Relaxed structures: ZnIn2S4

In a sheet of ZnIn2S4, one In atom in 8 (4-fold site) was replaced by Cd, Hg or Pb. All runs used one cell of 28 atoms, in which the atoms and the in-plane lattice relaxed.

A sheet of ZnIn2S4, relaxed in r2SCAN:
28
Lattice="7.7701 0 0 -3.885 6.7291 0 0 0 22.5229" pbc="T T F"
S 0 2.243 6.564
S 3.885 2.243 6.564
S -1.943 5.608 6.564
S 1.943 5.608 6.564
Zn 0 0 6.787
Zn 3.885 0 6.787
Zn -1.943 3.365 6.787
Zn 1.943 3.365 6.787
S 0 0 9.711
S 3.885 0 9.711
S -1.943 3.365 9.711
S 1.943 3.365 9.711
In 1.943 1.122 10.911
In 5.828 1.122 10.911
In 0 4.486 10.911
In 3.885 4.486 10.911
S 0 2.243 12.529
S 3.885 2.243 12.529
S -1.943 5.608 12.529
S 1.943 5.608 12.529
In 0 2.243 14.923
In 3.885 2.243 14.923
In -1.943 5.608 14.923
In 1.943 5.608 14.923
S 1.943 1.122 16.055
S 5.828 1.122 16.055
S 0 4.486 16.055
S 3.885 4.486 16.055

A sheet of ZnIn2S4, relaxed in r2SCAN+rVV10:
28
Lattice="7.7402 0 0 -3.8701 6.7032 0 0 0 22.5229" pbc="T T F"
S 0 2.234 6.605
S 3.87 2.234 6.605
S -1.935 5.586 6.605
S 1.935 5.586 6.605
Zn 0 0 6.891
Zn 3.87 0 6.891
Zn -1.935 3.352 6.891
Zn 1.935 3.352 6.891
S 0 0 9.681
S 3.87 0 9.681
S -1.935 3.352 9.681
S 1.935 3.352 9.681
In 1.935 1.117 10.89
In 5.805 1.117 10.89
In 0 4.469 10.89
In 3.87 4.469 10.89
S 0 2.234 12.497
S 3.87 2.234 12.497
S -1.935 5.586 12.497
S 1.935 5.586 12.497
In 0 2.234 14.891
In 3.87 2.234 14.891
In -1.935 5.586 14.891
In 1.935 5.586 14.891
S 1.935 1.117 16.026
S 5.805 1.117 16.026
S 0 4.469 16.026
S 3.87 4.469 16.026

Cd substituting for In (4-fold site) in a sheet of ZnIn2S4, 1 in 8, spin-polarized, relaxed in r2SCAN:
28
Lattice="7.7119 0 0 -3.856 6.6787 0 0 0 22.5229" pbc="T T F"
S 0 2.226 6.521
S 3.856 2.222 6.494
S -1.924 5.568 6.494
S 1.924 5.568 6.494
Zn 3.856 0 7.119
Zn 1.935 3.343 7.107
Zn 5.777 3.343 7.107
Zn 3.856 6.671 7.107
S 1.946 3.35 9.619
S 5.766 3.35 9.619
S 3.856 6.658 9.619
S 3.856 0 9.656
In 1.907 1.125 10.923
In 5.805 1.125 10.923
In 0 4.428 10.923
In 3.856 4.452 10.934
S 0 2.226 12.372
S 3.856 2.226 12.458
S -1.928 5.566 12.458
S 1.928 5.566 12.458
Cd 0 2.226 14.842
In 3.856 2.186 14.911
In -1.893 5.586 14.911
In 1.893 5.586 14.911
S 3.856 4.452 15.947
S 1.939 1.107 16
S 5.773 1.107 16
S 0 4.466 16

Cd substituting for In (4-fold site) in a sheet of ZnIn2S4, 1 in 8, spin-polarized, relaxed in PBEsol:
28
Lattice="7.6596 0 0 -3.8298 6.6334 0 0 0 22.5229" pbc="T T F"
S 0 2.211 6.54
S 3.83 2.205 6.512
S -1.91 5.531 6.512
S 1.91 5.531 6.512
Zn 1.922 3.321 7.147
Zn 5.737 3.321 7.147
Zn 3.83 6.625 7.147
Zn 3.83 0 7.17
S 3.83 0 9.647
S 1.932 3.326 9.611
S 5.728 3.326 9.611
S 3.83 6.614 9.611
In 1.894 1.118 10.922
In 5.766 1.118 10.922
In 0 4.398 10.922
In 3.83 4.422 10.931
S 0 2.211 12.367
S 3.83 2.21 12.438
S -1.914 5.529 12.438
S 1.914 5.529 12.438
Cd 0 2.211 14.819
In 3.83 2.171 14.885
In -1.88 5.548 14.885
In 1.88 5.548 14.885
S 3.83 4.422 15.942
S 1.919 1.103 15.988
S 5.741 1.103 15.988
S 0 4.427 15.988

Cd substituting for In (4-fold site) in a sheet of ZnIn2S4, 1 in 8, spin-polarized, relaxed in r2SCAN+rVV10:
28
Lattice="7.6764 0 0 -3.8382 6.648 0 0 0 22.5229" pbc="T T F"
S 0 2.216 6.526
S 3.838 2.211 6.501
S -1.915 5.543 6.501
S 1.915 5.543 6.501
Zn 3.838 0 7.14
Zn 1.926 3.328 7.123
Zn 5.751 3.328 7.123
Zn 3.838 6.64 7.123
S 3.838 0 9.649
S 1.937 3.334 9.613
S 5.739 3.334 9.613
S 3.838 6.627 9.613
In 1.899 1.12 10.919
In 5.778 1.12 10.919
In 0 4.409 10.919
In 3.838 4.432 10.933
S 0 2.216 12.368
S 3.838 2.215 12.453
S -1.918 5.54 12.453
S 1.918 5.54 12.453
Cd 0 2.216 14.827
In 3.838 2.176 14.901
In -1.884 5.56 14.901
In 1.884 5.56 14.901
S 3.838 4.432 15.947
S 1.928 1.103 15.999
S 5.749 1.103 15.999
S 0 4.442 15.999

Hg substituting for In (4-fold site) in a sheet of ZnIn2S4, 1 in 8, spin-polarized, relaxed in r2SCAN:
28
Lattice="7.7113 0 0 -3.8557 6.6782 0 0 0 22.5229" pbc="T T F"
S 0 2.226 6.525
S 3.856 2.225 6.491
S -1.927 5.566 6.491
S 1.927 5.566 6.491
Zn 3.856 0 7.091
Zn 1.936 3.344 7.114
Zn 5.775 3.344 7.114
Zn 3.856 6.668 7.114
S 3.856 0 9.641
S 1.95 3.352 9.621
S 5.761 3.352 9.621
S 3.856 6.652 9.621
In 1.917 1.12 10.914
In 5.795 1.12 10.914
In 0 4.439 10.914
In 3.856 4.452 10.953
S 0 2.226 12.339
S 3.856 2.221 12.463
S -1.923 5.568 12.463
S 1.923 5.568 12.463
Hg 0 2.226 14.785
In 3.856 2.181 14.923
In -1.889 5.588 14.923
In 1.889 5.588 14.923
S 3.856 4.452 15.945
S 1.94 1.106 16.022
S 5.772 1.106 16.022
S 0 4.466 16.022

Hg substituting for In (4-fold site) in a sheet of ZnIn2S4, 1 in 8, spin-polarized, relaxed in PBEsol:
28
Lattice="7.6597 0 0 -3.8299 6.6335 0 0 0 22.5229" pbc="T T F"
S 0 2.211 6.543
S 3.83 2.208 6.511
S -1.912 5.529 6.511
S 1.912 5.529 6.511
Zn 3.83 0 7.148
Zn 1.923 3.322 7.151
Zn 5.737 3.322 7.151
Zn 3.83 6.624 7.151
S 3.83 0 9.634
S 1.936 3.329 9.613
S 5.724 3.329 9.613
S 3.83 6.609 9.613
In 1.902 1.113 10.914
In 5.758 1.113 10.914
In 0 4.408 10.914
In 3.83 4.422 10.949
S 0 2.211 12.338
S 3.83 2.205 12.443
S -1.909 5.531 12.443
S 1.909 5.531 12.443
Hg 0 2.211 14.771
In 3.83 2.167 14.894
In -1.876 5.55 14.894
In 1.876 5.55 14.894
S 3.83 4.422 15.939
S 1.921 1.102 16.008
S 5.739 1.102 16.008
S 0 4.429 16.008

Hg substituting for In (4-fold site) in a sheet of ZnIn2S4, 1 in 8, spin-polarized, relaxed in r2SCAN+rVV10:
28
Lattice="7.6735 0 0 -3.8368 6.6455 0 0 0 22.5229" pbc="T T F"
S 0 2.215 6.531
S 3.837 2.213 6.496
S -1.917 5.539 6.496
S 1.917 5.539 6.496
Zn 3.837 0 7.116
Zn 1.927 3.328 7.128
Zn 5.746 3.328 7.128
Zn 3.837 6.635 7.128
S 3.837 0 9.634
S 1.941 3.336 9.615
S 5.732 3.336 9.615
S 3.837 6.619 9.615
In 1.908 1.114 10.911
In 5.766 1.114 10.911
In 0 4.418 10.911
In 3.837 4.43 10.954
S 0 2.215 12.335
S 3.837 2.209 12.46
S -1.913 5.541 12.46
S 1.913 5.541 12.46
Hg 0 2.215 14.768
In 3.837 2.169 14.914
In -1.879 5.561 14.914
In 1.879 5.561 14.914
S 3.837 4.43 15.946
S 1.926 1.103 16.022
S 5.747 1.103 16.022
S 0 4.439 16.022

Pb substituting for In (4-fold site) in a sheet of ZnIn2S4, 1 in 8, spin-polarized, relaxed in r2SCAN:
28
Lattice="7.7174 0.0434 0 -3.8211 6.7057 0 0 0 22.5229" pbc="T T F"
S 1.764 5.73 6.54
S -0.208 2.369 6.584
S 3.651 2.377 6.563
S -2.107 5.729 6.563
Zn 3.659 0.136 7.028
Zn 7.492 0.176 7.094
Zn 1.72 3.503 7.093
Zn 5.571 3.531 7.056
S 7.478 0.129 9.649
S 1.754 3.538 9.649
S 5.48 3.584 9.59
S 3.601 0.17 9.663
In 1.616 1.317 10.89
In 5.534 1.326 10.857
In -0.255 4.623 10.857
In 3.638 4.648 11.024
S -0.399 2.48 12.278
S 1.784 5.717 12.524
S 3.628 2.331 12.56
S -2.08 5.765 12.56
Pb 0.833 1.749 14.601
In 4.39 1.934 14.903
In -1.359 5.292 14.901
In 2.375 5.366 14.892
S 6.375 0.897 15.94
S 0.53 4.086 15.935
S 4.344 4.231 15.919
S 2.798 0.621 16.282

Pb substituting for In (4-fold site) in a sheet of ZnIn2S4, 1 in 8, spin-polarized, relaxed in PBEsol:
28
Lattice="7.6278 0.0705 0 -3.7529 6.6415 0 0 0 22.5229" pbc="T T F"
S -2.102 5.7 6.549
S -0.238 2.371 6.647
S 3.575 2.391 6.55
S 1.721 5.715 6.598
Zn 3.556 0.18 7.108
Zn 5.454 3.56 7.101
Zn 7.372 0.214 7.158
Zn 1.682 3.5 7.158
S 5.369 3.608 9.592
S 3.504 0.21 9.66
S 7.334 0.188 9.663
S 1.685 3.546 9.664
In 1.541 1.344 10.903
In 5.41 1.38 10.87
In -0.309 4.617 10.871
In 3.545 4.661 11.045
S -0.478 2.509 12.352
S 1.696 5.728 12.548
S 3.52 2.366 12.563
S -2.108 5.759 12.563
Pb 0.975 1.668 14.514
In 4.516 1.863 14.806
In -1.176 5.145 14.806
In 2.502 5.261 14.844
S 6.464 0.841 15.91
S 0.683 3.969 15.91
S 4.459 4.131 15.872
S 2.899 0.557 16.171

Pb substituting for In (4-fold site) in a sheet of ZnIn2S4, 1 in 8, spin-polarized, relaxed in r2SCAN+rVV10:
28
Lattice="7.6571 0.0615 0 -3.7753 6.6628 0 0 0 22.5229" pbc="T T F"
S 3.601 2.383 6.532
S -2.102 5.707 6.531
S -0.224 2.366 6.615
S 1.741 5.714 6.572
Zn 3.591 0.163 7.054
Zn 7.416 0.197 7.14
Zn 1.699 3.496 7.14
Zn 5.491 3.549 7.063
S 5.4 3.602 9.584
S 3.535 0.195 9.659
S 7.383 0.167 9.661
S 1.708 3.539 9.661
In 1.569 1.331 10.907
In 5.45 1.363 10.858
In -0.294 4.615 10.859
In 3.576 4.655 11.039
S -0.448 2.495 12.319
S 1.728 5.722 12.546
S 3.564 2.354 12.566
S -2.094 5.753 12.567
Pb 0.922 1.705 14.556
In 4.466 1.889 14.856
In -1.241 5.206 14.856
In 2.456 5.302 14.871
S 6.43 0.865 15.93
S 0.628 4.017 15.93
S 4.417 4.169 15.895
S 2.859 0.586 16.229
